Relaxed structures: Sr2Cr2OSe2F2

In Sr2Cr2OSe2F2 at 12 GPa, every Se atom was replaced by S or Te. Each began in the structure of Sr2Cr2OSe2F2, and the atoms and the lattice relaxed at 12 GPa within its symmetry.

Sr2Cr2OSe2F2 (I4/mmm), at 12 GPa, spin-polarized, relaxed in r2SCAN:
{"group": "I4/mmm", "cell": {"a": 4.041, "c": 16.933}, "sites": [["Cr", "4c", 0, 0.5, 0], ["F", "4d", 0, 0.5, 0.25], ["O", "2a", 0, 0, 0], ["Se", "4e", 0, 0, 0.3977], ["Sr", "4e", 0, 0, 0.1724]]}

Sr2Cr2OSe2F2 (I4/mmm), at 12 GPa, spin-polarized, relaxed in PBEsol:
{"group": "I4/mmm", "cell": {"a": 3.884, "c": 16.78}, "sites": [["Cr", "4c", 0, 0.5, 0], ["F", "4d", 0, 0.5, 0.25], ["O", "2a", 0, 0, 0], ["Se", "4e", 0, 0, 0.4058], ["Sr", "4e", 0, 0, 0.1684]]}

Sr2Cr2OS2F2 (I4/mmm), at 12 GPa, spin-polarized, relaxed in r2SCAN:
{"group": "I4/mmm", "cell": {"a": 3.969, "c": 16.586}, "sites": [["Cr", "4c", 0, 0.5, 0], ["F", "4d", 0, 0.5, 0.25], ["O", "2a", 0, 0, 0], ["S", "4e", 0, 0, 0.4022], ["Sr", "4e", 0, 0, 0.1692]]}

Sr2Cr2OS2F2 (I4/mmm), at 12 GPa, spin-polarized, relaxed in PBEsol:
{"group": "I4/mmm", "cell": {"a": 3.804, "c": 16.477}, "sites": [["Cr", "4c", 0, 0.5, 0], ["F", "4d", 0, 0.5, 0.25], ["O", "2a", 0, 0, 0], ["S", "4e", 0, 0, 0.4115], ["Sr", "4e", 0, 0, 0.165]]}

Sr2Cr2OTe2F2 (I4/mmm), at 12 GPa, spin-polarized, relaxed in r2SCAN:
{"group": "I4/mmm", "cell": {"a": 4.138, "c": 17.876}, "sites": [["Cr", "4c", 0, 0.5, 0], ["F", "4d", 0, 0.5, 0.25], ["O", "2a", 0, 0, 0], ["Sr", "4e", 0, 0, 0.1785], ["Te", "4e", 0, 0, 0.3949]]}

Sr2Cr2OTe2F2 (I4/mmm), at 12 GPa, spin-polarized, relaxed in PBEsol:
{"group": "I4/mmm", "cell": {"a": 3.981, "c": 17.777}, "sites": [["Cr", "4c", 0, 0.5, 0], ["F", "4d", 0, 0.5, 0.25], ["O", "2a", 0, 0, 0], ["Sr", "4e", 0, 0, 0.1754], ["Te", "4e", 0, 0, 0.4015]]}
